Crystal record: CrPt2Al (P4/mmm)

CrPt2Al was modelled from CrPt2Ga (P4/mmm) by replacing Ga by Al.

How was it computed?
We optimised the atoms and lattice with plane-wave r2SCAN in our DFT code, keeping the symmetry. For comparison we relaxed it with the hybrid HSE06 (our DFT code), PBEsol (our DFT code) and the machine-learned potential PET-OMat-S.

Computing times, on virtual CPUs of a shared AMD EPYC server
Method | k-points | One run
r2SCAN (our DFT code) | 9×9×9 | 97 s on 1 CPU
r2SCAN (VASP) | 9×9×9 | not given
PBEsol (our DFT code) | 9×9×9 | 64 s on 1 CPU
r2SCAN+SOC (VASP) | 9×9×9 | not given
v2-sregTM (VASP) | 9×9×9 | not given
MS2 (VASP) | 9×9×9 | not given
HSE06 (our DFT code) | 9×9×9 | 51 s on 16 CPUs
PET-OMat-S | n/a | under 1 s on 1 CPU
PBEsol+DMFT (w2dynamics) | 16×16×16 | not given
One run is the wall time to compute the 8-atom cell from scratch, at fixed geometry with those k-points, plus any analysis of its bands, orbitals and charges, which differs between methods. DMFT's k-points and times are for primitive cells, which can have fewer atoms, and one run covers its bands and all the iterations of its loop.

r2SCAN tends to overstate a metal's moments. HSE06 tends to make a metal's bands too wide and its moments too large, so a GGA is often nearer to measurement. The density of states is a broadened average over interpolated bands, and can be 20% or more from the value at the Fermi level itself. Bulk CrPt2Al was computed with one antiparallel order, which can lower its symmetry. At its relaxed geometry under PBEsol, the parallel order ends about 20 meV per magnetic atom higher, and no other order was tried.

What does the calculation predict?
Property | r2SCAN | HSE06 | PBEsol | PET-OMat-S
Formation energy (eV/atom) | −0.735 | −0.854 | −0.561 | −0.605
Volume per atom (Å³) | 14.62 | 14.66 | 14.29 | 14.78
Bulk modulus (GPa) | 198 | n/a | 202 | 167
Density of states within 0.4 eV of E_F (states/eV per atom) | 0.34 | 0.22 | 0.49 | n/a
Shear modulus (GPa) | 93 | n/a | 98 | 78
Debye temperature from elasticity (K) | 358 | n/a | 368 | 329

It has no band gap in r2SCAN, and the states at the Fermi level are mainly Pt d and Cr d. It has none in HSE06 either. Dynamical mean-field theory (PBEsol+DMFT in w2dynamics; U = 4.5 eV and J = 0.7 eV on Cr d) describes the paramagnet at 600 K. Such results depend on U and J. The paramagnet is a bad metal, in which d electrons of Cr scatter too strongly to form quasiparticles, so it has no mass enhancement. It has unscreened d moments of up to 4.0 μB.

What is known of its stability?
At 0 K, PBEsol finds no imaginary vibration at the zone centre.

Where are the atoms?
The crystal is tetragonal (P4/mmm). Its 8-atom cell in POSCAR format:
CrPt2Al
1.0
-3.9978 0 -3.6582
0 -3.9978 3.6582
-3.9978 0 3.6582
Cr Al Pt
2 2 4
Direct
0 0 0
0.5 0 0.5
0.5 0.5 0
0 0.5 0.5
0.5 0.5 0.5
0.5 0 0
0 0.5 0
0 0 0.5